Relaxed structures: WMo3C4

In WMo3C4, every Mo atom was replaced by Ti or V. Each began in the structure of WMo3C4, and the atoms and the lattice relaxed within its symmetry.

WMo3C4 (Pmm2), relaxed in PBEsol (our DFT code):
{"group": "Pmm2", "cell": {"a": 2.812, "b": 5.786, "c": 5.01}, "sites": [["C", "1c", 0.5, 0, 0.8323], ["C", "1d", 0.5, 0.5, 0.8334], ["C", "2h", 0.5, 0.2492, 0.3339], ["Mo", "1b", 0, 0.5, 0.5005], ["Mo", "2g", 0, 0.2503, 0.9998], ["W", "1a", 0, 0, 0.5]]}

WMo3C4 (Pmm2), relaxed in LDA (VASP):
{"group": "Pmm2", "cell": {"a": 2.801, "b": 5.764, "c": 4.991}, "sites": [["C", "1c", 0.5, 0, 0.8333], ["C", "1d", 0.5, 0.5, 0.8333], ["C", "2h", 0.5, 0.2499, 0.3334], ["Mo", "1b", 0, 0.5, 0.5004], ["Mo", "2g", 0, 0.2504, 0.9998], ["W", "1a", 0, 0, 0.5]]}

WMo3C4 (Pmm2), relaxed in TM (VASP):
{"group": "Pmm2", "cell": {"a": 2.826, "b": 5.805, "c": 5.027}, "sites": [["C", "1c", 0.5, 0, 0.8319], ["C", "1d", 0.5, 0.5, 0.8333], ["C", "2h", 0.5, 0.2489, 0.334], ["Mo", "1b", 0, 0.5, 0.5006], ["Mo", "2g", 0, 0.2503, 0.9998], ["W", "1a", 0, 0, 0.5]]}

WMo3C4 (Pmm2), relaxed in r2SCAN+SOC (our DFT code):
{"group": "Pmm2", "cell": {"a": 2.822, "b": 5.823, "c": 5.042}, "sites": [["C", "1c", 0.5, 0, 0.8314], ["C", "1d", 0.5, 0.5, 0.8334], ["C", "2h", 0.5, 0.2486, 0.3343], ["Mo", "1b", 0, 0.5, 0.5006], ["Mo", "2g", 0, 0.2502, 0.9997], ["W", "1a", 0, 0, 0.4999]]}

WMo3C4 (Pmm2), relaxed in HSE06 (our DFT code):
{"group": "Pmm2", "cell": {"a": 2.81, "b": 5.784, "c": 5.004}, "sites": [["C", "1c", 0.5, 0, 0.8326], ["C", "1d", 0.5, 0.5, 0.8333], ["C", "2h", 0.5, 0.2493, 0.3338], ["Mo", "1b", 0, 0.5, 0.5005], ["Mo", "2g", 0, 0.2504, 0.9997], ["W", "1a", 0, 0, 0.4999]]}

WMo3C4 (Pmm2), relaxed in HISS (our DFT code):
{"group": "Pmm2", "cell": {"a": 2.799, "b": 5.76, "c": 4.987}, "sites": [["C", "1c", 0.5, 0, 0.8325], ["C", "1d", 0.5, 0.5, 0.8334], ["C", "2h", 0.5, 0.2493, 0.3337], ["Mo", "1b", 0, 0.5, 0.5007], ["Mo", "2g", 0, 0.2504, 0.9997], ["W", "1a", 0, 0, 0.4999]]}

WMo3C4 (Pmm2), relaxed in AM05 (SIESTA):
{"group": "Pmm2", "cell": {"a": 2.812, "b": 5.784, "c": 5.009}, "sites": [["C", "1c", 0.5, 0, 0.8323], ["C", "1d", 0.5, 0.5, 0.8333], ["C", "2h", 0.5, 0.2492, 0.3338], ["Mo", "1b", 0, 0.5, 0.5005], ["Mo", "2g", 0, 0.2503, 0.9998], ["W", "1a", 0, 0, 0.5]]}

WTi3C4 (Pmm2), relaxed in PBEsol (our DFT code):
{"group": "Pmm2", "cell": {"a": 2.743, "b": 5.952, "c": 5.138}, "sites": [["C", "1c", 0.5, 0, 0.8186], ["C", "1d", 0.5, 0.5, 0.84], ["C", "2h", 0.5, 0.241, 0.3405], ["Ti", "1b", 0, 0.5, 0.5042], ["Ti", "2g", 0, 0.2517, 0.9944], ["W", "1a", 0, 0, 0.5008]]}

WTi3C4 (Pmm2), relaxed in LDA (VASP):
{"group": "Pmm2", "cell": {"a": 2.732, "b": 5.918, "c": 5.104}, "sites": [["C", "1c", 0.5, 0, 0.8204], ["C", "1d", 0.5, 0.5, 0.8399], ["C", "2h", 0.5, 0.2419, 0.34], ["Ti", "1b", 0, 0.5, 0.5031], ["Ti", "2g", 0, 0.2519, 0.9944], ["W", "1a", 0, 0, 0.5011]]}

WTi3C4 (Pmm2), relaxed in r2SCAN+SOC (our DFT code):
{"group": "Pmm2", "cell": {"a": 2.745, "b": 6.006, "c": 5.194}, "sites": [["C", "1c", 0.5, 0, 0.8167], ["C", "1d", 0.5, 0.5, 0.8405], ["C", "2h", 0.5, 0.2402, 0.3407], ["Ti", "1b", 0, 0.5, 0.5064], ["Ti", "2g", 0, 0.2519, 0.994], ["W", "1a", 0, 0, 0.5005]]}

WTi3C4 (Pmm2), relaxed in HSE06 (our DFT code):
{"group": "Pmm2", "cell": {"a": 2.736, "b": 5.976, "c": 5.166}, "sites": [["C", "1c", 0.5, 0, 0.8169], ["C", "1d", 0.5, 0.5, 0.8409], ["C", "2h", 0.5, 0.241, 0.3412], ["Ti", "1b", 0, 0.5, 0.5065], ["Ti", "2g", 0, 0.2522, 0.9934], ["W", "1a", 0, 0, 0.5]]}

WTi3C4 (Pmm2), relaxed in HISS (our DFT code):
{"group": "Pmm2", "cell": {"a": 2.721, "b": 5.963, "c": 5.154}, "sites": [["C", "1c", 0.5, 0, 0.8168], ["C", "1d", 0.5, 0.5, 0.8406], ["C", "2h", 0.5, 0.2408, 0.3409], ["Ti", "1b", 0, 0.5, 0.5082], ["Ti", "2g", 0, 0.2523, 0.9932], ["W", "1a", 0, 0, 0.4995]]}

WV3C4 (Pmm2), relaxed in PBEsol (our DFT code):
{"group": "Pmm2", "cell": {"a": 2.709, "b": 5.651, "c": 4.888}, "sites": [["C", "1c", 0.5, 0, 0.8409], ["C", "1d", 0.5, 0.5, 0.8332], ["C", "2h", 0.5, 0.2556, 0.3298], ["V", "1b", 0, 0.5, 0.5035], ["V", "2g", 0, 0.2522, 0.9983], ["W", "1a", 0, 0, 0.4995]]}

WV3C4 (Pmm2), relaxed in LDA (VASP):
{"group": "Pmm2", "cell": {"a": 2.699, "b": 5.624, "c": 4.864}, "sites": [["C", "1c", 0.5, 0, 0.8423], ["C", "1d", 0.5, 0.5, 0.833], ["C", "2h", 0.5, 0.2566, 0.3292], ["V", "1b", 0, 0.5, 0.5033], ["V", "2g", 0, 0.2525, 0.9984], ["W", "1a", 0, 0, 0.4995]]}

WV3C4 (Pmm2), relaxed in TM (VASP):
{"group": "Pmm2", "cell": {"a": 2.724, "b": 5.681, "c": 4.911}, "sites": [["C", "1c", 0.5, 0, 0.8402], ["C", "1d", 0.5, 0.5, 0.8334], ["C", "2h", 0.5, 0.2551, 0.3301], ["V", "1b", 0, 0.5, 0.5039], ["V", "2g", 0, 0.2509, 0.9982], ["W", "1a", 0, 0, 0.4992]]}

WV3C4 (Pmm2), relaxed in r2SCAN+SOC (our DFT code):
{"group": "Pmm2", "cell": {"a": 2.709, "b": 5.699, "c": 4.937}, "sites": [["C", "1c", 0.5, 0, 0.8395], ["C", "1d", 0.5, 0.5, 0.8338], ["C", "2h", 0.5, 0.2548, 0.3301], ["V", "1b", 0, 0.5, 0.507], ["V", "2g", 0, 0.2498, 0.9969], ["W", "1a", 0, 0, 0.499]]}

WV3C4 (Pmm2), relaxed in HSE06 (our DFT code):
{"group": "Pmm2", "cell": {"a": 2.695, "b": 5.659, "c": 4.905}, "sites": [["C", "1c", 0.5, 0, 0.8423], ["C", "1d", 0.5, 0.5, 0.8338], ["C", "2h", 0.5, 0.2564, 0.3289], ["V", "1b", 0, 0.5, 0.5116], ["V", "2g", 0, 0.2476, 0.9943], ["W", "1a", 0, 0, 0.4992]]}

WV3C4 (Pmm2), relaxed in HISS (our DFT code):
{"group": "Pmm2", "cell": {"a": 2.683, "b": 5.633, "c": 4.892}, "sites": [["C", "1c", 0.5, 0, 0.8429], ["C", "1d", 0.5, 0.5, 0.8332], ["C", "2h", 0.5, 0.2567, 0.3287], ["V", "1b", 0, 0.5, 0.5152], ["V", "2g", 0, 0.2459, 0.9925], ["W", "1a", 0, 0, 0.4995]]}

WV3C4 (Pmm2), relaxed in AM05 (SIESTA):
{"group": "Pmm2", "cell": {"a": 2.715, "b": 5.654, "c": 4.889}, "sites": [["C", "1c", 0.5, 0, 0.8406], ["C", "1d", 0.5, 0.5, 0.8332], ["C", "2h", 0.5, 0.2554, 0.33], ["V", "1b", 0, 0.5, 0.5033], ["V", "2g", 0, 0.2522, 0.9983], ["W", "1a", 0, 0, 0.4995]]}

WV3C4 (Pmm2), held on the lattice of WMo3C4, relaxed in r2SCAN (our DFT code):
{"group": "Pmm2", "cell": {"a": 2.823, "b": 5.822, "c": 5.042}, "sites": [["C", "1c", 0.5, 0, 0.8352], ["C", "1d", 0.5, 0.5, 0.8333], ["C", "2h", 0.5, 0.2513, 0.3323], ["V", "1b", 0, 0.5, 0.5102], ["V", "2g", 0, 0.2476, 0.996], ["W", "1a", 0, 0, 0.4981]]}

WV3C4 (Pmm2), held on the lattice of WMo3C4, relaxed in PBEsol (our DFT code):
{"group": "Pmm2", "cell": {"a": 2.812, "b": 5.786, "c": 5.01}, "sites": [["C", "1c", 0.5, 0, 0.836], ["C", "1d", 0.5, 0.5, 0.8336], ["C", "2h", 0.5, 0.2524, 0.3321], ["V", "1b", 0, 0.5, 0.5046], ["V", "2g", 0, 0.2513, 0.9978], ["W", "1a", 0, 0, 0.4994]]}

WV3C4 (Pmm2), held on the lattice of WMo3C4, relaxed in LDA (VASP):
{"group": "Pmm2", "cell": {"a": 2.801, "b": 5.764, "c": 4.991}, "sites": [["C", "1c", 0.5, 0, 0.8369], ["C", "1d", 0.5, 0.5, 0.8334], ["C", "2h", 0.5, 0.2531, 0.3316], ["V", "1b", 0, 0.5, 0.5042], ["V", "2g", 0, 0.2514, 0.998], ["W", "1a", 0, 0, 0.4994]]}

WV3C4 (Pmm2), held on the lattice of WMo3C4, relaxed in r2SCAN+SOC (our DFT code):
{"group": "Pmm2", "cell": {"a": 2.822, "b": 5.823, "c": 5.042}, "sites": [["C", "1c", 0.5, 0, 0.8356], ["C", "1d", 0.5, 0.5, 0.8331], ["C", "2h", 0.5, 0.2514, 0.3321], ["V", "1b", 0, 0.5, 0.5106], ["V", "2g", 0, 0.2473, 0.996], ["W", "1a", 0, 0, 0.498]]}

WV3C4 (Pmm2), held on the lattice of WMo3C4, relaxed in HSE06 (our DFT code):
{"group": "Pmm2", "cell": {"a": 2.81, "b": 5.785, "c": 5.004}, "sites": [["C", "1c", 0.5, 0, 0.8389], ["C", "1d", 0.5, 0.5, 0.8311], ["C", "2h", 0.5, 0.2524, 0.3312], ["V", "1b", 0, 0.5, 0.517], ["V", "2g", 0, 0.2431, 0.9932], ["W", "1a", 0, 0, 0.4977]]}

WV3C4 (Pmm2), held on the lattice of WMo3C4, relaxed in HISS (our DFT code):
{"group": "Pmm2", "cell": {"a": 2.799, "b": 5.76, "c": 4.987}, "sites": [["C", "1c", 0.5, 0, 0.8398], ["C", "1d", 0.5, 0.5, 0.8297], ["C", "2h", 0.5, 0.2514, 0.3304], ["V", "1b", 0, 0.5, 0.5215], ["V", "2g", 0, 0.2421, 0.9914], ["W", "1a", 0, 0, 0.4986]]}
